Trigonal In3B2NP4 from first principles

This crystal was built from Ga3B2NP4 (R3m; itself made from GaP by substitution) by replacing Ga by In.

Structure relaxed by r2SCAN in our DFT code. Relaxed separately: the hybrid HSE06 (our DFT code), PBEsol (our DFT code) and the machine-learned potential PET-MAD-S 1.6.

Computing times, on virtual CPUs of a shared AMD EPYC server
Method | k-points | One run
r2SCAN (our DFT code) | 10×10×10 | 3.2 min on 1 CPU
r2SCAN (VASP) | 10×10×10 | not given
PBEsol (our DFT code) | 10×10×10 | 92 s on 1 CPU
r2SCAN (our DFT code, second run) | 10×10×10 | 85 s on 1 CPU
HSE06 (our DFT code) | 10×10×10 | 70 s on 16 CPUs
HISS (our DFT code) | 10×10×10 | 81 s on 16 CPUs
PET-MAD-S 1.6 | n/a | under 1 s on 1 CPU
One run is the wall time to compute the 10-atom cell from scratch, at fixed geometry with those k-points, plus any analysis of its bands, orbitals and charges, which differs between methods.

The formation energy's elemental references include orthorhombic P. HSE06 tends to make a metal's bands too wide and its moments too large, so a GGA is often nearer to measurement. The density of states is a broadened average over interpolated bands, and can be 20% or more from the value at the Fermi level itself.

{"space_group": "R3m (No. 160, hexagonal axes)", "abc_angstrom": [3.636, 3.636, 46.457], "angles": [90, 90, 120], "sites": [["B", "3a", 0, 0, 0.9978], ["B", "3a", 0, 0, 0.8001], ["N", "3a", 0, 0, 0.5504], ["P", "3a", 0, 0, 0.956], ["P", "3a", 0, 0, 0.1465], ["P", "3a", 0, 0, 0.7583], ["P", "3a", 0, 0, 0.3442], ["In", "3a", 0, 0, 0.5964], ["In", "3a", 0, 0, 0.2018], ["In", "3a", 0, 0, 0.3986]]}

Property | r2SCAN | HSE06 | PBEsol | PET-MAD-S 1.6
Formation energy (eV/atom) | 0.055 | 0.118 | 0.128 | 0.031
Volume per atom (Å³) | 17.73 | 17.57 | 17.39 | 17.59
Bulk modulus (GPa) | n/a | n/a | n/a | 95
Density of states at E_F (states/eV per atom) | 0.06 | 0.03 | 0.13 | n/a

It has no band gap in r2SCAN. It has none in HSE06 either.

At 0 K, PET-MAD-S 1.6 finds no imaginary vibration in a supercell of 40 atoms. In r2SCAN it is unstable against its elements.